Computed properties of Ga4Al2SbAs5 (C2)

This crystal was derived from Ga2AlSb3 (F222; itself made from GaSb by substitution) by replacing 83.3% of the Sb by As in an ordered pattern.

We optimised the atoms and lattice with plane-wave r2SCAN, keeping the symmetry. For comparison we relaxed it with the hybrid HSE06, PBEsol and the machine-learned potential PET-MAD-S 1.6.

Computing times, on virtual CPUs of a shared Intel Xeon server
Method | k-points | One run
r2SCAN | 11×4×4 | 1.9 min on 2 CPUs
PBEsol | 11×4×4 | 2.6 min on 1 CPU
HSE06 | 10×4×4 | 2.2 min on 8 CPUs
HISS | 10×4×4 | 2.5 min on 8 CPUs
PET-MAD-S 1.6 | n/a | under 1 s on 1 CPU
One run is the wall time to compute the 12-atom cell from scratch, at fixed geometry with those k-points, plus any analysis of its bands, orbitals and charges, which differs between methods.

A machine-learned potential finds that this structure, once disturbed, distorts and gains at least 49 meV per atom. HSE06 tends to make a metal's bands too wide and its moments too large, so a GGA is often nearer to measurement. The density of states is a broadened average over interpolated bands, and can be 20% or more from the value at the Fermi level itself.

Method | Formation energy (eV/atom) | Volume per atom (Å³) | Density of states within 0.4 eV of E_F (states/eV per atom)
r2SCAN | 0.020 | 19.49 | 0.33
HSE06 | −0.015 | 19.36 | 0.28
PBEsol | −0.027 | 19.04 | 0.35
PET-MAD-S 1.6 | 0.019 | 19.44 | n/a

It has no band gap in r2SCAN, and the states at the Fermi level are mainly As p and Ga p. It has none in HSE06 or HISS either.

At 0 K, r2SCAN finds a vibration that is very soft or unstable.

{"space_group": "C2 (No. 5)", "abc_angstrom": [7.175, 21.632, 3.013], "angles": [90, 90.16, 90], "sites": [["Al", "4c", 0.2353, 0.2455, 0.1669], ["Ga", "4c", 0.2487, 0.5827, 0.2491], ["Ga", "4c", 0.2579, 0.9209, 0.2303], ["As", "2a", 0, 0.002, 0], ["As", "2b", 0, 0.5007, 0.5], ["As", "2a", 0, 0.6678, 0], ["As", "2b", 0, 0.17, 0.5], ["Sb", "2b", 0, 0.8293, 0.5], ["As", "2a", 0, 0.332, 0]]}